Relaxed structures: CuGaTe2

In CuGaTe2, a fraction x of the Te atoms was replaced by S. Every composition used one cell of 8 atoms with 4 of these sites, and the atoms and the lattice relaxed.

Cu2Ga2Te3S (C2), relaxed in r2SCAN (VASP):
{"group": "C2", "cell": {"a": 12.947, "b": 5.865, "c": 5.849, "beta": 116.19}, "sites": [["Cu", "4c", 0.1133, 0.8985, 0.8362], ["Ga", "4c", 0.1194, 0.3537, 0.387], ["S", "2b", 0, 0.1242, 0.5], ["Te", "2a", 0, 0.6291, 0], ["Te", "4c", 0.2497, 0.6212, 0.7651]]}

CuGaTeS (Cc), relaxed in r2SCAN (VASP):
{"group": "Cc", "cell": {"a": 8.023, "b": 8.026, "c": 6.854, "beta": 124.93}, "sites": [["Cu", "4a", 0.1023, 0.1515, 0.5001], ["Ga", "4a", 0.1455, 0.3917, 0.9999], ["S", "4a", 0.2545, 0.3752, 0.7496], ["Te", "4a", 0.2477, 0.1189, 0.2504]]}

Cu2Ga2TeS3 (C2), relaxed in r2SCAN (VASP):
{"group": "C2", "cell": {"a": 12.145, "b": 5.482, "c": 5.514, "beta": 116.32}, "sites": [["Cu", "4c", 0.1382, 0.1032, 0.3627], ["Ga", "4c", 0.1302, 0.6446, 0.8961], ["S", "2a", 0, 0.8827, 0], ["S", "4c", 0.25, 0.3799, 0.246], ["Te", "2b", 0, 0.3619, 0.5]]}

CuGaS2 (I-42d), relaxed in r2SCAN (VASP):
{"group": "I-42d", "cell": {"a": 5.32, "c": 10.509}, "sites": [["Cu", "4a", 0, 0, 0], ["Ga", "4b", 0, 0, 0.5], ["S", "8d", 0.2499, 0.75, 0.625]]}
